Relaxed structures: TaMoSe4

Biaxial strain was applied to TaMoSe4 in the (010) plane. Positive strain is tensile. Indices refer to the conventional cell of the ordered crystal (Pmmn). On the hexagonal axes of the simpler crystal in which Mo and Ta aren't told apart, (010) is of the type {0001}. The atoms and the rest of the lattice relaxed, so that the only stress is the imposed one.

TaMoSe4 (Pmmn), -1.5% biaxial strain in the (010) plane, relaxed in PBE+D3(BJ) (VASP):
{"group": "Pmmn", "origin": 2, "cell": {"a": 3.302, "b": 12.649, "c": 5.733}, "sites": [["Mo", "2a", 0.25, 0.25, 0.5841], ["Se", "4e", 0.25, 0.1148, 0.9126], ["Se", "4e", 0.25, 0.6173, 0.5807], ["Ta", "2b", 0.25, 0.75, 0.9198]]}

TaMoSe4 (Pmmn), +1.5% biaxial strain in the (010) plane, relaxed in PBE+D3(BJ) (VASP):
{"group": "Pmmn", "origin": 2, "cell": {"a": 3.403, "b": 12.476, "c": 5.907}, "sites": [["Mo", "2a", 0.25, 0.25, 0.584], ["Se", "4e", 0.25, 0.1163, 0.9121], ["Se", "4e", 0.25, 0.6184, 0.5801], ["Ta", "2b", 0.25, 0.75, 0.9196]]}

TaMoSe4 (Pmmn), +3% biaxial strain in the (010) plane, relaxed in PBE+D3(BJ) (VASP):
{"group": "Pmmn", "origin": 2, "cell": {"a": 3.453, "b": 12.41, "c": 5.995}, "sites": [["Mo", "2a", 0.25, 0.25, 0.5843], ["Se", "4e", 0.25, 0.1171, 0.912], ["Se", "4e", 0.25, 0.6193, 0.5799], ["Ta", "2b", 0.25, 0.75, 0.92]]}

TaMoSe4 (Pmmn), +3% biaxial strain in the (010) plane, other dimensions held, relaxed in PBE+D3(BJ) (VASP):
{"group": "Pmmn", "origin": 2, "cell": {"a": 3.453, "b": 12.557, "c": 5.995}, "sites": [["Mo", "2a", 0.25, 0.25, 0.5843], ["Se", "4e", 0.25, 0.1184, 0.9122], ["Se", "4e", 0.25, 0.6206, 0.5799], ["Ta", "2b", 0.25, 0.75, 0.9199]]}
